Relaxed structures: GeSi11

One point defect at a time was put into GeSi11: Si vacancy (site 3 of 11); Si-on-Ge antisite; Ge interstitial. The perfect cell has 48 atoms. Its lattice was held, and the atoms relaxed.

A neutral Si vacancy (site 3 of 11) in GeSi11 (P3m1), 48-atom cell, relaxed in PBEsol (GPAW):
{"group": "P3m1", "cell": {"a": 7.687, "c": 19.057}, "sites": [["Ge", "1a", 0, 0, 0.8116], ["Ge", "3d", 0.0033, 0.5017, 0.8161], ["Si", "1a", 0, 0, 0.0529], ["Si", "1a", 0, 0, 0.3519], ["Si", "1a", 0, 0, 0.477], ["Si", "1a", 0, 0, 0.6847], ["Si", "1c", "2/3", "1/3", 0.1864], ["Si", "1c", "2/3", "1/3", 0.3104], ["Si", "1c", "2/3", "1/3", 0.5181], ["Si", "1c", "2/3", "1/3", 0.6452], ["Si", "1c", "2/3", "1/3", 0.8576], ["Si", "1c", "2/3", "1/3", 0.9811], ["Si", "3d", 0.0003, 0.5002, 0.475], ["Si", "3d", 0.0005, 0.5003, 0.1457], ["Si", "3d", 0.0011, 0.5005, 0.6875], ["Si", "3d", 0.0027, 0.5014, 0.3487], ["Si", "3d", 0.1571, 0.3142, 0.1786], ["Si", "3d", 0.1594, 0.3188, 0.9885], ["Si", "3d", 0.1633, 0.3266, 0.8624], ["Si", "3d", 0.1644, 0.3287, 0.3051], ["Si", "3d", 0.1674, 0.3347, 0.5184], ["Si", "3d", 0.1675, 0.3349, 0.644], ["Si", "3d", 0.5, 0.0001, 0.0222]]}

A neutral Si-on-Ge antisite in GeSi11 (P3m1), 48-atom cell, relaxed in PBEsol (GPAW):
{"group": "P3m1", "cell": {"a": 7.687, "c": 19.057}, "sites": [["Ge", "3d", 0.5, 0.0001, 0.8121], ["Si", "1a", 0, 0, 0.0223], ["Si", "1a", 0, 0, 0.1466], ["Si", "1a", 0, 0, 0.3538], ["Si", "1a", 0, 0, 0.4782], ["Si", "1a", 0, 0, 0.6876], ["Si", "1a", 0, 0, 0.8125], ["Si", "1c", "2/3", "1/3", 0.1878], ["Si", "1c", "2/3", "1/3", 0.3123], ["Si", "1c", "2/3", "1/3", 0.5199], ["Si", "1c", "2/3", "1/3", 0.6443], ["Si", "1c", "2/3", "1/3", 0.8565], ["Si", "1c", "2/3", "1/3", 0.9805], ["Si", "3d", 0, 0.5, 0.6854], ["Si", "3d", 0.0001, 0.5, 0.1462], ["Si", "3d", 0.0001, 0.5001, 0.4785], ["Si", "3d", 0.0003, 0.5001, 0.0217], ["Si", "3d", 0.1646, 0.3291, 0.8559], ["Si", "3d", 0.1662, 0.3325, 0.6447], ["Si", "3d", 0.1663, 0.3327, 0.9801], ["Si", "3d", 0.1664, 0.3328, 0.5202], ["Si", "3d", 0.1668, 0.3335, 0.188], ["Si", "3d", 0.1668, 0.3335, 0.3123], ["Si", "3d", 0.5, 0, 0.3541]]}

A neutral Ge interstitial in GeSi11 (P3m1), 48-atom cell, relaxed in PBEsol (GPAW):
49
Lattice="7.6875 0 0 -3.8437 6.6576 0 0 0 19.0566" pbc="T T T"
Si 0.036 2.235 0.418
Si 3.847 2.221 0.384
Si -1.89 5.572 0.419
Si 1.935 5.556 0.537
Si 0.031 2.228 2.791
Si 3.875 2.237 2.767
Si -1.898 5.57 2.792
Si 1.919 5.547 2.878
Si 1.959 1.131 3.58
Si 5.789 1.13 3.591
Si -0.007 4.434 3.621
Si 3.873 4.448 3.591
Si 1.949 1.125 5.942
Si 5.785 1.126 5.958
Si 0.007 4.442 5.981
Si 3.868 4.447 5.958
Si 1.941 5.558 6.742
Si 0.03 2.219 6.753
Si 3.863 2.23 6.753
Si -1.907 5.573 6.753
Si 0.035 2.212 9.119
Si 3.866 2.231 9.117
Si -1.91 5.581 9.119
Si 1.928 5.551 9.114
Si 5.79 1.117 9.891
Si -0.006 4.435 9.885
Si 3.864 4.454 9.891
Si 1.96 1.131 9.959
Si -0.03 4.421 12.249
Si 1.976 1.141 12.343
Si 5.774 1.134 12.252
Si 3.87 4.432 12.252
Si 1.898 5.533 12.999
Si 0.013 2.212 13.069
Si -1.921 5.562 13.069
Si 3.892 2.246 13.174
Ge 2.078 3.954 14.987
Ge 0.618 6.483 14.985
Ge -0.05 2.111 15.485
Ge -2.039 5.561 15.485
Ge 4.211 2.433 15.672
Si 2.094 1.211 16.258
Si -0.096 4.383 16.335
Si 6.185 0.535 16.533
Si 3.557 5.092 16.534
Si 1.933 1.116 18.629
Si 0.041 4.462 18.694
Si 5.794 1.092 18.764
Si 3.843 4.473 18.764
